Relaxed structures: WCu

Films of WCu were cut with (001), (010) or (110) faces. Each has the bulk's composition, and bare surfaces. Indices refer to the conventional cell of the ordered crystal (Cmme). On the tetragonal axes of the simpler crystal in which Cu and W aren't told apart, (001) is of the type {110}, (010) is of the type {110} and (110) is of the type {112}. The in-plane lattice was held at the bulk's, and all atoms relaxed.

WCu (Cmme), relaxed in LDA (GPAW):
{"group": "Cmme", "cell": {"a": 3.226, "b": 4.124, "c": 8.069}, "sites": [["Cu", "4g", 0, 0.25, 0.612], ["W", "4g", 0, 0.25, 0.1384]]}

The (001) surface of WCu (Cmme), 8.0 Å film, relaxed in LDA (GPAW):
4
Lattice="2.618 -0.0185 0 -0.6113 2.5457 0 0 0 18.7583" pbc="T T F"
W 0.196 1.905 6.508
Cu 1.811 0.623 8.485
Cu 0.196 1.905 10.273
W 1.811 0.623 12.25

The (010) surface of WCu (Cmme), 8.2 Å film, relaxed in LDA (GPAW):
16
Lattice="8.0679 0 0 0 3.227 0 0 0 19.1545" pbc="T T F"
W 7.07 0 6.453
W 0.998 1.613 6.453
Cu 3.107 0 6.723
Cu 4.96 1.613 6.723
W 1.104 0 8.5
W 6.964 1.613 8.5
Cu 4.943 0 8.635
Cu 3.125 1.613 8.635
Cu 3.125 0 10.519
Cu 4.943 1.613 10.519
W 6.964 0 10.655
W 1.104 1.613 10.655
Cu 4.96 0 12.432
Cu 3.107 1.613 12.432
W 0.998 0 12.701
W 7.07 1.613 12.701

The (110) surface of WCu (Cmme), 10.2 Å film, relaxed in LDA (GPAW):
16
Lattice="8.0679 0 0 0 2.618 0 0 0 21.9299" pbc="T T F"
W 1.005 2.272 6.669
Cu 4.902 0.007 6.754
W 6.929 1.349 7.72
Cu 3.107 1.375 7.793
W 1.107 0.29 9.057
Cu 4.89 0.43 9.181
Cu 3.093 1.904 10.33
W 6.961 1.981 10.254
Cu 4.975 1.063 11.599
W 1.107 0.986 11.676
Cu 3.178 2.537 12.748
W 6.961 0.059 12.873
Cu 4.961 1.591 14.137
W 1.138 1.618 14.21
Cu 3.166 0.342 15.176
W 7.063 0.695 15.261
